Relaxed structures: MnCo5Al4

One point defect at a time was put into MnCo5Al4: Al vacancy (site 2 of 2); C interstitial. The perfect cell has 40 atoms. Its lattice was held, and the atoms relaxed.

MnCo5Al4 (P4/mmm), spin-polarized, relaxed in r2SCAN:
{"group": "P4/mmm", "cell": {"a": 2.845, "c": 14.122}, "sites": [["Al", "2g", 0, 0, 0.1986], ["Al", "2g", 0, 0, 0.4002], ["Co", "1d", 0.5, 0.5, 0.5], ["Co", "2h", 0.5, 0.5, 0.1013], ["Co", "2h", 0.5, 0.5, 0.3013], ["Mn", "1a", 0, 0, 0]]}

MnCo5Al4 (P4/mmm), spin-polarized, relaxed in PBEsol:
{"group": "P4/mmm", "cell": {"a": 2.825, "c": 14.082}, "sites": [["Al", "2g", 0, 0, 0.1978], ["Al", "2g", 0, 0, 0.3993], ["Co", "1d", 0.5, 0.5, 0.5], ["Co", "2h", 0.5, 0.5, 0.0972], ["Co", "2h", 0.5, 0.5, 0.2997], ["Mn", "1a", 0, 0, 0]]}

A neutral Al vacancy (site 2 of 2) in MnCo5Al4 (P4/mmm), 40-atom cell, spin-polarized, relaxed in r2SCAN:
{"group": "I4mm", "cell": {"a": 5.689, "c": 28.245}, "sites": [["Al", "2a", 0, 0, 0.1006], ["Al", "2a", 0, 0, 0.2983], ["Al", "2a", 0, 0, 0.4], ["Al", "2a", 0, 0, 0.6021], ["Al", "2a", 0, 0, 0.6998], ["Al", "2a", 0, 0, 0.7976], ["Al", "2a", 0, 0, 0.9002], ["Al", "4b", 0, 0.5, 0.1007], ["Al", "4b", 0, 0.5, 0.2], ["Al", "4b", 0, 0.5, 0.2988], ["Al", "4b", 0, 0.5, 0.4002], ["Co", "8c", 0.2453, 0.2453, 0.1517], ["Co", "8c", 0.247, 0.247, 0.249], ["Co", "8c", 0.249, 0.249, 0.551], ["Co", "8c", 0.2496, 0.2496, 0.8489], ["Co", "8c", 0.25, 0.25, 0.9495], ["Mn", "2a", 0, 0, 0.0006], ["Mn", "2a", 0, 0, 0.5004], ["Mn", "4b", 0, 0.5, 0.0004]]}

A neutral Al vacancy (site 2 of 2) in MnCo5Al4 (P4/mmm), 40-atom cell, spin-polarized, relaxed in PBEsol:
{"group": "I4mm", "cell": {"a": 5.649, "c": 28.164}, "sites": [["Al", "2a", 0, 0, 0.1006], ["Al", "2a", 0, 0, 0.2985], ["Al", "2a", 0, 0, 0.4004], ["Al", "2a", 0, 0, 0.6019], ["Al", "2a", 0, 0, 0.6997], ["Al", "2a", 0, 0, 0.7974], ["Al", "2a", 0, 0, 0.9006], ["Al", "4b", 0, 0.5, 0.1005], ["Al", "4b", 0, 0.5, 0.1998], ["Al", "4b", 0, 0.5, 0.2988], ["Al", "4b", 0, 0.5, 0.4006], ["Co", "8c", 0.2454, 0.2454, 0.1509], ["Co", "8c", 0.2459, 0.2459, 0.2487], ["Co", "8c", 0.2492, 0.2492, 0.549], ["Co", "8c", 0.2495, 0.2495, 0.8497], ["Co", "8c", 0.25, 0.25, 0.4516], ["Mn", "2a", 0, 0, 0.0007], ["Mn", "2a", 0, 0, 0.5005], ["Mn", "4b", 0, 0.5, 0.0005]]}

A neutral C interstitial in MnCo5Al4 (P4/mmm), 40-atom cell, spin-polarized, relaxed in r2SCAN (doubtful):
{"group": "Immm", "cell": {"a": 5.689, "b": 5.689, "c": 28.245}, "sites": [["Al", "8l", 0, 0.2504, 0.2994], ["Al", "8l", 0, 0.2506, 0.2005], ["Al", "8l", 0, 0.2512, 0.3987], ["Al", "8l", 0, 0.2556, 0.1006], ["C", "2c", 0, 0, 0.5], ["Co", "8m", 0.2407, 0, 0.4506], ["Co", "8m", 0.2449, 0, 0.053], ["Co", "8m", 0.2485, 0, 0.1514], ["Co", "8m", 0.2494, 0, 0.3488], ["Co", "8m", 0.2497, 0, 0.2499], ["Mn", "4g", 0, 0.2461, 0], ["Mn", "4h", 0, 0.3015, 0.5]]}

A neutral C interstitial in MnCo5Al4 (P4/mmm), 40-atom cell, spin-polarized, relaxed in PBEsol:
{"group": "Immm", "cell": {"a": 5.649, "b": 5.649, "c": 28.164}, "sites": [["Al", "8l", 0, 0.2505, 0.2002], ["Al", "8l", 0, 0.2508, 0.2998], ["Al", "8l", 0, 0.2517, 0.3994], ["Al", "8l", 0, 0.2557, 0.1004], ["C", "2c", 0, 0, 0.5], ["Co", "8m", 0.2416, 0, 0.0519], ["Co", "8m", 0.2423, 0, 0.4517], ["Co", "8m", 0.2487, 0, 0.1507], ["Co", "8m", 0.2489, 0, 0.3494], ["Co", "8m", 0.2496, 0, 0.25], ["Mn", "4g", 0, 0.2469, 0], ["Mn", "4h", 0, 0.3039, 0.5]]}
